Relaxed structures: Ti2TaMo3

A uniaxial stress strained Ti2TaMo3 along [100]. Positive strain is tensile. Indices refer to the conventional cell of the ordered crystal (Cmmm). On the cubic axes of the simpler crystal in which Ti and Ta aren't told apart, [100] is of the type <110>. The atoms and the rest of the lattice relaxed, so that the only stress is the imposed one.

Ti2TaMo3 (Cmmm), relaxed in r2SCAN (our DFT code):
{"group": "Cmmm", "cell": {"a": 4.527, "b": 13.384, "c": 3.179}, "sites": [["Mo", "2c", 0, 0.5, 0.5], ["Mo", "4j", 0, 0.1682, 0.5], ["Ta", "2a", 0, 0, 0], ["Ti", "4i", 0, 0.3318, 0]]}

Ti2TaMo3 (Cmmm), relaxed in PBEsol (our DFT code):
{"group": "Cmmm", "cell": {"a": 4.488, "b": 13.28, "c": 3.156}, "sites": [["Mo", "2c", 0, 0.5, 0.5], ["Mo", "4j", 0, 0.1686, 0.5], ["Ta", "2a", 0, 0, 0], ["Ti", "4i", 0, 0.3322, 0]]}

Ti2TaMo3 (Cmmm), relaxed in LDA (VASP):
{"group": "Cmmm", "cell": {"a": 4.483, "b": 13.068, "c": 3.139}, "sites": [["Mo", "2c", 0, 0.5, 0.5], ["Mo", "4j", 0, 0.1694, 0.5], ["Ta", "2a", 0, 0, 0], ["Ti", "4i", 0, 0.3325, 0]]}

Ti2TaMo3 (Cmmm), relaxed in OFR2 (VASP):
{"group": "Cmmm", "cell": {"a": 4.499, "b": 13.346, "c": 3.166}, "sites": [["Mo", "2c", 0, 0.5, 0.5], ["Mo", "4j", 0, 0.168, 0.5], ["Ta", "2a", 0, 0, 0], ["Ti", "4i", 0, 0.3319, 0]]}

Ti2TaMo3 (Cmmm), relaxed in r2SCAN+SOC (our DFT code):
{"group": "Cmmm", "cell": {"a": 4.525, "b": 13.379, "c": 3.18}, "sites": [["Mo", "2c", 0, 0.5, 0.5], ["Mo", "4j", 0, 0.1681, 0.5], ["Ta", "2a", 0, 0, 0], ["Ti", "4i", 0, 0.3318, 0]]}

Ti2TaMo3 (Cmmm), relaxed in HSE06 (our DFT code):
{"group": "Cmmm", "cell": {"a": 4.504, "b": 13.462, "c": 3.149}, "sites": [["Mo", "2c", 0, 0.5, 0.5], ["Mo", "4j", 0, 0.1682, 0.5], ["Ta", "2a", 0, 0, 0], ["Ti", "4i", 0, 0.33, 0]]}

Ti2TaMo3 (Cmmm), relaxed in HISS (our DFT code):
{"group": "Cmmm", "cell": {"a": 4.503, "b": 13.44, "c": 3.145}, "sites": [["Mo", "2c", 0, 0.5, 0.5], ["Mo", "4j", 0, 0.1692, 0.5], ["Ta", "2a", 0, 0, 0], ["Ti", "4i", 0, 0.3291, 0]]}

Ti2TaMo3 (Cmmm), -1% uniaxial strain along [100], relaxed in r2SCAN (our DFT code):
{"group": "Cmmm", "cell": {"a": 4.482, "b": 13.481, "c": 3.184}, "sites": [["Mo", "2c", 0, 0.5, 0.5], ["Mo", "4j", 0, 0.1677, 0.5], ["Ta", "2a", 0, 0, 0], ["Ti", "4i", 0, 0.3315, 0]]}

Ti2TaMo3 (Cmmm), -1% uniaxial strain along [100], relaxed in PBEsol (our DFT code):
{"group": "Cmmm", "cell": {"a": 4.442, "b": 13.373, "c": 3.163}, "sites": [["Mo", "2c", 0, 0.5, 0.5], ["Mo", "4j", 0, 0.1682, 0.5], ["Ta", "2a", 0, 0, 0], ["Ti", "4i", 0, 0.332, 0]]}

Ti2TaMo3 (Cmmm), -1% uniaxial strain along [100], relaxed in LDA (VASP):
{"group": "Cmmm", "cell": {"a": 4.438, "b": 13.183, "c": 3.141}, "sites": [["Mo", "2c", 0, 0.5, 0.5], ["Mo", "4j", 0, 0.1689, 0.5], ["Ta", "2a", 0, 0, 0], ["Ti", "4i", 0, 0.3322, 0]]}

Ti2TaMo3 (Cmmm), -1% uniaxial strain along [100], relaxed in OFR2 (VASP):
{"group": "Cmmm", "cell": {"a": 4.454, "b": 13.436, "c": 3.173}, "sites": [["Mo", "2c", 0, 0.5, 0.5], ["Mo", "4j", 0, 0.1676, 0.5], ["Ta", "2a", 0, 0, 0], ["Ti", "4i", 0, 0.3316, 0]]}

Ti2TaMo3 (Cmmm), -1% uniaxial strain along [100], relaxed in r2SCAN+SOC (our DFT code):
{"group": "Cmmm", "cell": {"a": 4.479, "b": 13.479, "c": 3.186}, "sites": [["Mo", "2c", 0, 0.5, 0.5], ["Mo", "4j", 0, 0.1676, 0.5], ["Ta", "2a", 0, 0, 0], ["Ti", "4i", 0, 0.3315, 0]]}

Ti2TaMo3 (Cmmm), -1% uniaxial strain along [100], relaxed in HSE06 (our DFT code):
{"group": "Cmmm", "cell": {"a": 4.462, "b": 13.535, "c": 3.159}, "sites": [["Mo", "2c", 0, 0.5, 0.5], ["Mo", "4j", 0, 0.1677, 0.5], ["Ta", "2a", 0, 0, 0], ["Ti", "4i", 0, 0.3299, 0]]}

Ti2TaMo3 (Cmmm), +1% uniaxial strain along [100], relaxed in r2SCAN (our DFT code):
{"group": "Cmmm", "cell": {"a": 4.572, "b": 13.253, "c": 3.181}, "sites": [["Mo", "2c", 0, 0.5, 0.5], ["Mo", "4j", 0, 0.1689, 0.5], ["Ta", "2a", 0, 0, 0], ["Ti", "4i", 0, 0.3323, 0]]}

Ti2TaMo3 (Cmmm), +1% uniaxial strain along [100], relaxed in PBEsol (our DFT code):
{"group": "Cmmm", "cell": {"a": 4.532, "b": 13.175, "c": 3.154}, "sites": [["Mo", "2c", 0, 0.5, 0.5], ["Mo", "4j", 0, 0.169, 0.5], ["Ta", "2a", 0, 0, 0], ["Ti", "4i", 0, 0.3325, 0]]}

Ti2TaMo3 (Cmmm), +1% uniaxial strain along [100], relaxed in LDA (VASP):
{"group": "Cmmm", "cell": {"a": 4.527, "b": 12.975, "c": 3.136}, "sites": [["Mo", "2c", 0, 0.5, 0.5], ["Mo", "4j", 0, 0.1698, 0.5], ["Ta", "2a", 0, 0, 0], ["Ti", "4i", 0, 0.3328, 0]]}

Ti2TaMo3 (Cmmm), +1% uniaxial strain along [100], relaxed in OFR2 (VASP):
{"group": "Cmmm", "cell": {"a": 4.544, "b": 13.237, "c": 3.164}, "sites": [["Mo", "2c", 0, 0.5, 0.5], ["Mo", "4j", 0, 0.1686, 0.5], ["Ta", "2a", 0, 0, 0], ["Ti", "4i", 0, 0.3323, 0]]}

Ti2TaMo3 (Cmmm), +1% uniaxial strain along [100], relaxed in r2SCAN+SOC (our DFT code):
{"group": "Cmmm", "cell": {"a": 4.57, "b": 13.245, "c": 3.182}, "sites": [["Mo", "2c", 0, 0.5, 0.5], ["Mo", "4j", 0, 0.1688, 0.5], ["Ta", "2a", 0, 0, 0], ["Ti", "4i", 0, 0.3323, 0]]}

Ti2TaMo3 (Cmmm), +1% uniaxial strain along [100], relaxed in HSE06 (our DFT code):
{"group": "Cmmm", "cell": {"a": 4.552, "b": 13.278, "c": 3.16}, "sites": [["Mo", "2c", 0, 0.5, 0.5], ["Mo", "4j", 0, 0.1696, 0.5], ["Ta", "2a", 0, 0, 0], ["Ti", "4i", 0, 0.3309, 0]]}

Ti2TaMo3 (Cmmm), +2% uniaxial strain along [100], relaxed in r2SCAN (our DFT code):
{"group": "Cmmm", "cell": {"a": 4.618, "b": 13.116, "c": 3.186}, "sites": [["Mo", "2c", 0, 0.5, 0.5], ["Mo", "4j", 0, 0.1694, 0.5], ["Ta", "2a", 0, 0, 0], ["Ti", "4i", 0, 0.3328, 0]]}

Ti2TaMo3 (Cmmm), +2% uniaxial strain along [100], relaxed in PBEsol (our DFT code):
{"group": "Cmmm", "cell": {"a": 4.577, "b": 13.075, "c": 3.152}, "sites": [["Mo", "2c", 0, 0.5, 0.5], ["Mo", "4j", 0, 0.1694, 0.5], ["Ta", "2a", 0, 0, 0], ["Ti", "4i", 0, 0.3328, 0]]}

Ti2TaMo3 (Cmmm), +2% uniaxial strain along [100], relaxed in LDA (VASP):
{"group": "Cmmm", "cell": {"a": 4.572, "b": 12.908, "c": 3.129}, "sites": [["Mo", "2c", 0, 0.5, 0.5], ["Mo", "4j", 0, 0.17, 0.5], ["Ta", "2a", 0, 0, 0], ["Ti", "4i", 0, 0.333, 0]]}

Ti2TaMo3 (Cmmm), +2% uniaxial strain along [100], relaxed in OFR2 (VASP):
{"group": "Cmmm", "cell": {"a": 4.589, "b": 13.118, "c": 3.166}, "sites": [["Mo", "2c", 0, 0.5, 0.5], ["Mo", "4j", 0, 0.169, 0.5], ["Ta", "2a", 0, 0, 0], ["Ti", "4i", 0, 0.3327, 0]]}

Ti2TaMo3 (Cmmm), +2% uniaxial strain along [100], relaxed in r2SCAN+SOC (our DFT code):
{"group": "Cmmm", "cell": {"a": 4.615, "b": 13.099, "c": 3.189}, "sites": [["Mo", "2c", 0, 0.5, 0.5], ["Mo", "4j", 0, 0.1695, 0.5], ["Ta", "2a", 0, 0, 0], ["Ti", "4i", 0, 0.3329, 0]]}

Ti2TaMo3 (Cmmm), +2% uniaxial strain along [100], relaxed in HSE06 (our DFT code):
{"group": "Cmmm", "cell": {"a": 4.597, "b": 12.874, "c": 3.217}, "sites": [["Mo", "2c", 0, 0.5, 0.5], ["Mo", "4j", 0, 0.1722, 0.5], ["Ta", "2a", 0, 0, 0], ["Ti", "4i", 0, 0.3334, 0]]}

Ti2TaMo3 (Cmmm), +2% uniaxial strain along [100], relaxed in HISS (our DFT code):
{"group": "Cmmm", "cell": {"a": 4.595, "b": 12.733, "c": 3.236}, "sites": [["Mo", "2c", 0, 0.5, 0.5], ["Mo", "4j", 0, 0.173, 0.5], ["Ta", "2a", 0, 0, 0], ["Ti", "4i", 0, 0.3339, 0]]}

Ti2TaMo3 (Cmmm), +2% uniaxial strain along [100], other dimensions held, relaxed in r2SCAN (our DFT code):
{"group": "Cmmm", "cell": {"a": 4.618, "b": 13.383, "c": 3.179}, "sites": [["Mo", "2c", 0, 0.5, 0.5], ["Mo", "4j", 0, 0.1683, 0.5], ["Ta", "2a", 0, 0, 0], ["Ti", "4i", 0, 0.3321, 0]]}

Ti2TaMo3 (Cmmm), +2% uniaxial strain along [100], other dimensions held, relaxed in PBEsol (our DFT code):
{"group": "Cmmm", "cell": {"a": 4.577, "b": 13.282, "c": 3.156}, "sites": [["Mo", "2c", 0, 0.5, 0.5], ["Mo", "4j", 0, 0.1686, 0.5], ["Ta", "2a", 0, 0, 0], ["Ti", "4i", 0, 0.3324, 0]]}

Ti2TaMo3 (Cmmm), +2% uniaxial strain along [100], other dimensions held, relaxed in LDA (VASP):
{"group": "Cmmm", "cell": {"a": 4.572, "b": 13.068, "c": 3.139}, "sites": [["Mo", "2c", 0, 0.5, 0.5], ["Mo", "4j", 0, 0.1695, 0.5], ["Ta", "2a", 0, 0, 0], ["Ti", "4i", 0, 0.3328, 0]]}

Ti2TaMo3 (Cmmm), +2% uniaxial strain along [100], other dimensions held, relaxed in OFR2 (VASP):
{"group": "Cmmm", "cell": {"a": 4.589, "b": 13.347, "c": 3.166}, "sites": [["Mo", "2c", 0, 0.5, 0.5], ["Mo", "4j", 0, 0.168, 0.5], ["Ta", "2a", 0, 0, 0], ["Ti", "4i", 0, 0.3321, 0]]}

Ti2TaMo3 (Cmmm), +2% uniaxial strain along [100], other dimensions held, relaxed in r2SCAN+SOC (our DFT code):
{"group": "Cmmm", "cell": {"a": 4.615, "b": 13.379, "c": 3.18}, "sites": [["Mo", "2c", 0, 0.5, 0.5], ["Mo", "4j", 0, 0.1682, 0.5], ["Ta", "2a", 0, 0, 0], ["Ti", "4i", 0, 0.3321, 0]]}

Ti2TaMo3 (Cmmm), +2% uniaxial strain along [100], other dimensions held, relaxed in HSE06 (our DFT code):
{"group": "Cmmm", "cell": {"a": 4.597, "b": 13.454, "c": 3.15}, "sites": [["Mo", "2c", 0, 0.5, 0.5], ["Mo", "4j", 0, 0.168, 0.5], ["Ta", "2a", 0, 0, 0], ["Ti", "4i", 0, 0.3301, 0]]}
